Computed properties of Cs2Pb2Cl3Br3 (Cm)

Cs2Pb2Cl3Br3 was built from Cs2Ge2Cl3Br3 (Cm; itself made from CsGeCl3 by substitution) by replacing Ge by Pb.

How was it computed?
VASP relaxed the cell in LDA, with PBE PAW potentials (Cl, Br, Cs_sv, Pb_d), a 500 eV cutoff, Gaussian smearing of 0.02 eV. That geometry also served for the hybrid HSE06 (VASP).

Computing times, on virtual CPUs of a shared server
Method | k-points | One run
LDA (VASP) | 5×5×3 | 4.8 min on 1 CPU
r2SCAN (VASP) | 5×5×3 | 2.5 min on 6 CPUs
HSE06 (VASP) | 3×3×2 | 5.2 min on 4 CPUs
One run is the wall time to compute the 10-atom cell from scratch, at fixed geometry with those k-points, plus any analysis of its bands, orbitals and charges, which differs between methods.

A machine-learned potential finds that this structure, once disturbed, distorts and gains at least 18 meV per atom. Spin-orbit coupling is left out of the properties listed below, though the crystal holds Pb. The formation energy's elemental references include the Br2 molecule.

Where are the atoms?
{"space_group": "Cm (No. 8)", "abc_angstrom": [8.086, 7.952, 11.328], "angles": [90, 90.2, 90], "sites": [["Cl", "4b", 0.2215, 0.2373, 0.7716], ["Cl", "2a", 0.5263, 0, 0.0033], ["Pb", "2a", 0.4837, 0, 0.7613], ["Pb", "2a", 0.5254, 0, 0.2472], ["Br", "2a", 0.5169, 0, 0.5071], ["Br", "4b", 0.2904, 0.2636, 0.2639], ["Cs", "2a", 0.052, 0, 0.4851], ["Cs", "2a", 0.9597, 0, 0.9691]]}

What is known of its stability?
At 0 K, LDA finds it unstable, with imaginary vibration at the zone centre (down to 28i cm⁻¹).

What does the calculation predict?
Property | LDA | HSE06
Band gap (eV) | 1.51 | 2.25
Formation energy (eV/atom) | −1.576 | n/a
Volume per atom (Å³) | 36.42 | n/a
Harmonic-mean hole mass (m_e) | 0.19 | n/a

In LDA the gap is direct; the valence edge is mainly Br p and Pb s; the conduction edge is mainly Pb p. The machine-learned potential MACE-MPA-0 disagrees on the volume per atom, giving 41.11 Å³. Local-orbital LDA in the program SIESTA disagrees on the harmonic-mean hole mass, giving 0.43 m_e.

What has been measured?
A sample of this composition has been made, with a cell that fits Pnma (Mastej et al., 2025).